Relaxed structures: NbWO4

Films of NbWO4 with (100) faces were cut to different thicknesses. Each has the bulk's composition, and bare surfaces. The in-plane lattice was held at the bulk's, and all atoms relaxed.

The (100) surface of NbWO4 (I-4m2), 4.0 Å film, relaxed in PBE (GPAW):
12
Lattice="8.5608 0 0 0 4.0018 0 0 0 15.0055" pbc="T T F"
O 4.446 0 5.946
O 6.366 2.001 6.139
O 2.282 2.001 6.529
O 8.349 0 6.553
Nb 4.345 2.001 6.641
W 6.315 0 6.676
W 2.035 2.001 8.329
Nb 0.064 0 8.365
O 6.563 0 8.477
O 4.069 2.001 8.453
O 2.086 0 8.866
O 0.165 2.001 9.059

The (100) surface of NbWO4 (I-4m2), 6.0 Å film, relaxed in PBE (GPAW):
18
Lattice="8.5608 0 0 0 4.0018 0 0 0 17.011" pbc="T T F"
O 4.425 0 5.843
O 6.234 2.001 6.026
O 2.25 2.001 6.509
W 6.297 0 6.633
Nb 4.174 2.001 6.555
O 8.197 0 6.718
Nb 0.35 0 8.506
O 2.383 0 8.506
O 6.337 0 8.506
O 0.218 2.001 8.506
W 2.316 2.001 8.506
O 4.431 2.001 8.506
O 8.197 0 10.293
W 6.297 0 10.378
O 2.25 2.001 10.502
Nb 4.174 2.001 10.456
O 6.234 2.001 10.985
O 4.425 0 11.168

The (100) surface of NbWO4 (I-4m2), 8.0 Å film, relaxed in PBE (GPAW):
24
Lattice="8.5608 0 0 0 4.0018 0 0 0 19.0166" pbc="T T F"
O 4.519 0 5.777
O 6.389 2.001 6.276
O 8.35 0 6.512
Nb 4.243 2.001 6.475
W 6.407 0 6.608
O 2.353 2.001 6.56
O 4.256 2.001 8.336
O 2.133 0 8.541
O 6.312 0 8.455
Nb 8.538 0 8.457
O 0.009 2.001 8.587
W 2.137 2.001 8.566
O 4.289 0 10.429
W 6.417 0 10.451
O 6.413 2.001 10.475
O 2.031 2.001 10.561
Nb 4.257 2.001 10.559
O 8.536 0 10.681
W 2.127 2.001 12.409
O 6.633 0 12.456
Nb 8.524 0 12.541
O 4.07 2.001 12.505
O 2.108 0 12.74
O 0.239 2.001 13.24
